Relaxed structures: Ga2AlAs2Sb

In Ga2AlAs2Sb, every Al atom was replaced by B or In. Each began in the structure of Ga2AlAs2Sb, and the atoms and the lattice relaxed within its symmetry.

Ga2AlAs2Sb (P3m1), relaxed in PBEsol (GPAW):
{"group": "P3m1", "cell": {"a": 4.118, "c": 20.351}, "sites": [["Al", "1a", 0, 0, 0.1803], ["Al", "1a", 0, 0, 0.5], ["As", "1a", 0, 0, 0.3014], ["As", "1a", 0, 0, 0.6215], ["As", "1c", "2/3", "1/3", 0.4622], ["As", "1c", "2/3", "1/3", 0.7823], ["Ga", "1a", 0, 0, 0.8199], ["Ga", "1c", "2/3", "1/3", 0.0001], ["Ga", "1c", "2/3", "1/3", 0.3405], ["Ga", "1c", "2/3", "1/3", 0.6602], ["Sb", "1a", 0, 0, 0.9506], ["Sb", "1c", "2/3", "1/3", 0.1291]]}

Ga2AlAs2Sb (P3m1), relaxed in LDA (Quantum ESPRESSO):
{"group": "P3m1", "cell": {"a": 4.071, "c": 20.142}, "sites": [["Al", "1a", 0, 0, 0.1804], ["Al", "1a", 0, 0, 0.5001], ["As", "1a", 0, 0, 0.3017], ["As", "1a", 0, 0, 0.622], ["As", "1c", "2/3", "1/3", 0.462], ["As", "1c", "2/3", "1/3", 0.7822], ["Ga", "1a", 0, 0, 0.8196], ["Ga", "1c", "2/3", "1/3", 0.3406], ["Ga", "1c", "2/3", "1/3", 0.6605], ["Ga", "1c", "2/3", "1/3", 0.9999], ["Sb", "1a", 0, 0, 0.9503], ["Sb", "1c", "2/3", "1/3", 0.1287]]}

Ga2AlAs2Sb (P3m1), relaxed in WC (SIESTA):
{"group": "P3m1", "cell": {"a": 4.138, "c": 20.441}, "sites": [["Al", "1a", 0, 0, 0.1804], ["Al", "1a", 0, 0, 0.4999], ["As", "1a", 0, 0, 0.3016], ["As", "1a", 0, 0, 0.6216], ["As", "1c", "2/3", "1/3", 0.4622], ["As", "1c", "2/3", "1/3", 0.7821], ["Ga", "1a", 0, 0, 0.8195], ["Ga", "1c", "2/3", "1/3", 0.0001], ["Ga", "1c", "2/3", "1/3", 0.3407], ["Ga", "1c", "2/3", "1/3", 0.6601], ["Sb", "1a", 0, 0, 0.9504], ["Sb", "1c", "2/3", "1/3", 0.1293]]}

Ga2BAs2Sb (P3m1), relaxed in r2SCAN (VASP):
{"group": "P3m1", "cell": {"a": 3.894, "c": 19.571}, "sites": [["As", "1a", 0, 0, 0.2936], ["As", "1a", 0, 0, 0.6048], ["As", "1c", "2/3", "1/3", 0.4649], ["As", "1c", "2/3", "1/3", 0.7753], ["B", "1a", 0, 0, 0.1859], ["B", "1a", 0, 0, 0.4976], ["Ga", "1a", 0, 0, 0.8199], ["Ga", "1c", "2/3", "1/3", 0.0137], ["Ga", "1c", "2/3", "1/3", 0.3399], ["Ga", "1c", "2/3", "1/3", 0.6499], ["Sb", "1a", 0, 0, 0.9547], ["Sb", "1c", "2/3", "1/3", 0.1478]]}

Ga2BAs2Sb (P3m1), relaxed in PBEsol (GPAW):
{"group": "P3m1", "cell": {"a": 3.884, "c": 19.593}, "sites": [["As", "1a", 0, 0, 0.2927], ["As", "1a", 0, 0, 0.6036], ["As", "1c", "2/3", "1/3", 0.4654], ["As", "1c", "2/3", "1/3", 0.7753], ["B", "1a", 0, 0, 0.1854], ["B", "1a", 0, 0, 0.4968], ["Ga", "1a", 0, 0, 0.8209], ["Ga", "1c", "2/3", "1/3", 0.0147], ["Ga", "1c", "2/3", "1/3", 0.34], ["Ga", "1c", "2/3", "1/3", 0.6497], ["Sb", "1a", 0, 0, 0.955], ["Sb", "1c", "2/3", "1/3", 0.1486]]}

Ga2BAs2Sb (P3m1), relaxed in LDA (Quantum ESPRESSO):
{"group": "P3m1", "cell": {"a": 3.842, "c": 19.363}, "sites": [["As", "1a", 0, 0, 0.2934], ["As", "1a", 0, 0, 0.6043], ["As", "1c", "2/3", "1/3", 0.4652], ["As", "1c", "2/3", "1/3", 0.7752], ["B", "1a", 0, 0, 0.1855], ["B", "1a", 0, 0, 0.4968], ["Ga", "1a", 0, 0, 0.8203], ["Ga", "1c", "2/3", "1/3", 0.0144], ["Ga", "1c", "2/3", "1/3", 0.3401], ["Ga", "1c", "2/3", "1/3", 0.6499], ["Sb", "1a", 0, 0, 0.9546], ["Sb", "1c", "2/3", "1/3", 0.1482]]}

Ga2InAs2Sb (P3m1), relaxed in r2SCAN (VASP):
{"group": "P3m1", "cell": {"a": 4.208, "c": 20.933}, "sites": [["As", "1a", 0, 0, 0.3044], ["As", "1a", 0, 0, 0.6303], ["As", "1c", "2/3", "1/3", 0.4581], ["As", "1c", "2/3", "1/3", 0.7849], ["Ga", "1a", 0, 0, 0.8202], ["Ga", "1c", "2/3", "1/3", 0.3405], ["Ga", "1c", "2/3", "1/3", 0.6661], ["Ga", "1c", "2/3", "1/3", 0.9933], ["In", "1a", 0, 0, 0.1788], ["In", "1a", 0, 0, 0.5038], ["Sb", "1a", 0, 0, 0.9481], ["Sb", "1c", "2/3", "1/3", 0.1194]]}

Ga2InAs2Sb (P3m1), relaxed in PBEsol (GPAW):
{"group": "P3m1", "cell": {"a": 4.199, "c": 20.867}, "sites": [["As", "1a", 0, 0, 0.304], ["As", "1a", 0, 0, 0.6301], ["As", "1c", "2/3", "1/3", 0.4584], ["As", "1c", "2/3", "1/3", 0.7852], ["Ga", "1a", 0, 0, 0.8205], ["Ga", "1c", "2/3", "1/3", 0.3401], ["Ga", "1c", "2/3", "1/3", 0.6659], ["Ga", "1c", "2/3", "1/3", 0.9936], ["In", "1a", 0, 0, 0.1786], ["In", "1a", 0, 0, 0.5038], ["Sb", "1a", 0, 0, 0.9483], ["Sb", "1c", "2/3", "1/3", 0.1197]]}

Ga2InAs2Sb (P3m1), relaxed in GAM (VASP):
{"group": "P3m1", "cell": {"a": 4.337, "c": 21.524}, "sites": [["As", "1a", 0, 0, 0.3034], ["As", "1a", 0, 0, 0.6296], ["As", "1c", "2/3", "1/3", 0.4583], ["As", "1c", "2/3", "1/3", 0.7851], ["Ga", "1a", 0, 0, 0.821], ["Ga", "1c", "2/3", "1/3", 0.3407], ["Ga", "1c", "2/3", "1/3", 0.6664], ["Ga", "1c", "2/3", "1/3", 0.9934], ["In", "1a", 0, 0, 0.1776], ["In", "1a", 0, 0, 0.5031], ["Sb", "1a", 0, 0, 0.949], ["Sb", "1c", "2/3", "1/3", 0.1202]]}

Ga2InAs2Sb (P3m1), relaxed in LDA (Quantum ESPRESSO):
{"group": "P3m1", "cell": {"a": 4.152, "c": 20.665}, "sites": [["As", "1a", 0, 0, 0.3046], ["As", "1a", 0, 0, 0.6305], ["As", "1c", "2/3", "1/3", 0.458], ["As", "1c", "2/3", "1/3", 0.785], ["Ga", "1a", 0, 0, 0.8202], ["Ga", "1c", "2/3", "1/3", 0.3402], ["Ga", "1c", "2/3", "1/3", 0.666], ["Ga", "1c", "2/3", "1/3", 0.9933], ["In", "1a", 0, 0, 0.1791], ["In", "1a", 0, 0, 0.504], ["Sb", "1a", 0, 0, 0.948], ["Sb", "1c", "2/3", "1/3", 0.1192]]}

Ga2InAs2Sb (P3m1), relaxed in WC (SIESTA):
{"group": "P3m1", "cell": {"a": 4.225, "c": 20.991}, "sites": [["As", "1a", 0, 0, 0.3045], ["As", "1a", 0, 0, 0.6305], ["As", "1c", "2/3", "1/3", 0.4583], ["As", "1c", "2/3", "1/3", 0.7851], ["Ga", "1a", 0, 0, 0.8202], ["Ga", "1c", "2/3", "1/3", 0.3403], ["Ga", "1c", "2/3", "1/3", 0.666], ["Ga", "1c", "2/3", "1/3", 0.9932], ["In", "1a", 0, 0, 0.1787], ["In", "1a", 0, 0, 0.504], ["Sb", "1a", 0, 0, 0.948], ["Sb", "1c", "2/3", "1/3", 0.1194]]}
